Relaxed structures: Hf2Co3Ge

The outermost plane of Co on both faces of a (10-10) film of Hf2Co3Ge was replaced by Mn, Ni or Cu. The film has 24 atoms in its cell. They relaxed, at the in-plane lattice that an earlier step gave it.

A (10-10) film of Hf2Co3Ge, about 9 Å thick (on the ordered crystal's own axes), relaxed in PBEsol:
24
Lattice="4.964 0 0 0 7.6183 0 0 0 20.2476" pbc="T T F"
Co 2.482 1.905 6.486
Hf 0 0.43 6.599
Hf 0 3.379 6.599
Co 1.143 5.714 7.444
Co 3.821 5.714 7.444
Ge 2.482 3.81 7.898
Ge 2.482 7.617 7.898
Co 1.197 1.905 8.631
Co 3.767 1.905 8.631
Hf 0 4.271 9.425
Hf 0 7.157 9.425
Co 2.482 5.714 9.508
Co 0 1.905 10.74
Hf 2.482 0.462 10.822
Hf 2.482 3.347 10.822
Co 1.285 5.714 11.616
Co 3.679 5.714 11.616
Ge 0 0.001 12.35
Ge 0 3.808 12.35
Co 1.339 1.905 12.803
Co 3.625 1.905 12.803
Hf 2.482 4.239 13.649
Hf 2.482 7.188 13.649
Co 0 5.714 13.762

A (10-10) film of Hf2Co3Ge, about 9 Å thick (on the ordered crystal's own axes), relaxed in r2SCAN:
24
Lattice="4.964 0 0 0 7.6183 0 0 0 20.2476" pbc="T T F"
Co 2.482 1.905 6.463
Hf 0 0.43 6.56
Hf 0 3.379 6.56
Co 1.141 5.714 7.428
Co 3.823 5.714 7.428
Ge 2.482 3.811 7.885
Ge 2.482 7.616 7.885
Co 1.2 1.905 8.618
Co 3.764 1.905 8.618
Hf 0 4.266 9.413
Hf 0 7.161 9.413
Co 2.482 5.714 9.503
Co 0 1.905 10.745
Hf 2.482 0.457 10.835
Hf 2.482 3.352 10.835
Co 1.282 5.714 11.63
Co 3.682 5.714 11.63
Ge 0 0.002 12.362
Ge 0 3.807 12.362
Co 1.341 1.905 12.819
Co 3.623 1.905 12.819
Hf 2.482 4.239 13.687
Hf 2.482 7.189 13.687
Co 0 5.714 13.785

A (10-10) film of Hf2Co3Ge, about 9 Å thick (on the ordered crystal's own axes), with Mn for the outermost Co, spin-polarized, relaxed in PBEsol:
24
Lattice="4.964 0 0 0 7.6183 0 0 0 20.2761" pbc="T T F"
Mn 2.482 1.905 6.384
Hf 0 0.382 6.607
Hf 0 3.427 6.607
Co 1.137 5.714 7.445
Co 3.827 5.714 7.445
Ge 2.482 3.848 7.978
Ge 2.482 7.58 7.978
Co 1.192 1.905 8.562
Co 3.772 1.905 8.562
Hf 0 4.279 9.454
Hf 0 7.148 9.454
Co 2.482 5.714 9.55
Co 0 1.905 10.726
Hf 2.482 0.47 10.823
Hf 2.482 3.339 10.823
Co 1.29 5.714 11.714
Co 3.674 5.714 11.714
Ge 0 0.039 12.298
Ge 0 3.771 12.298
Co 1.345 1.905 12.831
Co 3.619 1.905 12.831
Hf 2.482 4.191 13.669
Hf 2.482 7.236 13.669
Mn 0 5.714 13.892

A (10-10) film of Hf2Co3Ge, about 9 Å thick (on the ordered crystal's own axes), with Ni for the outermost Co, relaxed in PBEsol:
24
Lattice="4.964 0 0 0 7.6183 0 0 0 20.2761" pbc="T T F"
Ni 2.482 1.905 6.494
Hf 0 0.41 6.617
Hf 0 3.399 6.617
Co 1.143 5.714 7.457
Co 3.821 5.714 7.457
Ge 2.482 3.823 7.935
Ge 2.482 7.604 7.935
Co 1.195 1.905 8.623
Co 3.769 1.905 8.623
Hf 0 4.273 9.444
Hf 0 7.154 9.444
Co 2.482 5.714 9.545
Co 0 1.905 10.731
Hf 2.482 0.464 10.832
Hf 2.482 3.345 10.832
Co 1.287 5.714 11.653
Co 3.677 5.714 11.653
Ge 0 0.014 12.341
Ge 0 3.795 12.341
Co 1.339 1.905 12.819
Co 3.625 1.905 12.819
Hf 2.482 4.219 13.659
Hf 2.482 7.208 13.659
Ni 0 5.714 13.782

A (10-10) film of Hf2Co3Ge, about 9 Å thick (on the ordered crystal's own axes), with Ni for the outermost Co, relaxed in r2SCAN:
24
Lattice="4.964 0 0 0 7.6183 0 0 0 20.2761" pbc="T T F"
Ni 2.482 1.905 6.477
Hf 0 0.411 6.575
Hf 0 3.398 6.575
Co 1.14 5.714 7.436
Co 3.824 5.714 7.436
Ge 2.482 3.826 7.928
Ge 2.482 7.602 7.928
Co 1.199 1.905 8.612
Co 3.765 1.905 8.612
Hf 0 4.268 9.431
Hf 0 7.159 9.431
Co 2.482 5.714 9.539
Co 0 1.905 10.737
Hf 2.482 0.459 10.845
Hf 2.482 3.35 10.845
Co 1.283 5.714 11.664
Co 3.681 5.714 11.664
Ge 0 0.017 12.348
Ge 0 3.793 12.348
Co 1.342 1.905 12.84
Co 3.622 1.905 12.84
Hf 2.482 4.22 13.701
Hf 2.482 7.207 13.701
Ni 0 5.714 13.799

A (10-10) film of Hf2Co3Ge, about 9 Å thick (on the ordered crystal's own axes), with Cu for the outermost Co, relaxed in PBEsol:
24
Lattice="4.964 0 0 0 7.6183 0 0 0 20.2761" pbc="T T F"
Cu 2.482 1.905 6.392
Hf 0 0.371 6.617
Hf 0 3.438 6.617
Co 1.146 5.714 7.446
Co 3.818 5.714 7.446
Ge 2.482 3.839 7.983
Ge 2.482 7.589 7.983
Co 1.19 1.905 8.571
Co 3.774 1.905 8.571
Hf 0 4.275 9.45
Hf 0 7.153 9.45
Co 2.482 5.714 9.568
Co 0 1.905 10.708
Hf 2.482 0.465 10.826
Hf 2.482 3.344 10.826
Co 1.292 5.714 11.705
Co 3.672 5.714 11.705
Ge 0 0.03 12.293
Ge 0 3.779 12.293
Co 1.336 1.905 12.831
Co 3.628 1.905 12.831
Hf 2.482 4.18 13.659
Hf 2.482 7.247 13.659
Cu 0 5.714 13.884

A (10-10) film of Hf2Co3Ge, about 9 Å thick (on the ordered crystal's own axes), with Cu for the outermost Co, relaxed in r2SCAN:
24
Lattice="4.964 0 0 0 7.6183 0 0 0 20.2761" pbc="T T F"
Cu 2.482 1.905 6.372
Hf 0 0.368 6.579
Hf 0 3.441 6.579
Co 1.143 5.714 7.421
Co 3.821 5.714 7.421
Ge 2.482 3.844 7.984
Ge 2.482 7.584 7.984
Co 1.194 1.905 8.555
Co 3.77 1.905 8.555
Hf 0 4.27 9.44
Hf 0 7.158 9.44
Co 2.482 5.714 9.561
Co 0 1.905 10.715
Hf 2.482 0.461 10.836
Hf 2.482 3.349 10.836
Co 1.288 5.714 11.721
Co 3.676 5.714 11.721
Ge 0 0.034 12.292
Ge 0 3.775 12.292
Co 1.339 1.905 12.855
Co 3.625 1.905 12.855
Hf 2.482 4.178 13.697
Hf 2.482 7.25 13.697
Cu 0 5.714 13.904
